Crystal record: CuSbS2 (P3m1)

This crystal was built from CuSbTe2 (P3m1; itself made from MgTe by substitution) by replacing Te by S.

Method
We optimised the atoms and lattice with plane-wave PBEsol in GPAW, keeping the symmetry. For comparison we relaxed it with the machine-learned potential PET-OMat-S and LDA (VASP).

Computing times, on virtual CPUs of a shared server
Method | k-points | One run
PBEsol (GPAW) | 11×11×5 | 77 s on 2 CPUs
LDA (VASP) | 11×11×5 | not given
r2SCAN (GPAW) | 11×11×5 | 2.9 min on 2 CPUs
PET-OMat-S | n/a | under 1 s on 1 CPU
One run is the wall time to compute the 4-atom cell from scratch, at fixed geometry with those k-points, plus any analysis of its bands, orbitals and charges, which differs between methods.

A machine-learned potential finds that this structure, once disturbed, distorts and gains at least 149 meV per atom. The density of states is a broadened average over interpolated bands, and can be 20% or more from the value at the Fermi level itself. The formation energy's elemental references include the S8 molecule. The Fermi velocity is from interpolated bands, which at times puts it 10 to 20% too low.

Structure
The crystal is trigonal (P3m1). Its primitive cell in extended XYZ format, in Å:
4
Lattice="3.7195 0 0 -1.8597 3.2212 0 0 0 7.1527" pbc="T T T"
Cu 0 2.147 7.077
Sb 1.86 1.074 3.825
S 0 2.147 2.169
S 1.86 1.074 6.528

Properties
Property | Method and value
Formation energy (eV/atom) | PBEsol gives −0.061, PET-OMat-S gives −0.031, LDA gives −0.134
Volume per atom (Å³) | PBEsol gives 21.42, PET-OMat-S gives 22.49, LDA gives 20.77
Density of states at E_F (states/eV per atom) | PBEsol gives 0.61, LDA gives 0.61
Highest phonon at Γ (cm⁻¹) | PET-OMat-S gives 307
Mean Fermi velocity (10⁵ m/s) | PBEsol gives 3.9, LDA gives 4.0

It has no band gap in PBEsol.

Experiment
A sample of this composition has been made, with a cell that fits Pnma (Esperto et al., 2022).

Stability
At 0 K, local-orbital LDA in the program CP2K finds it unstable against strain.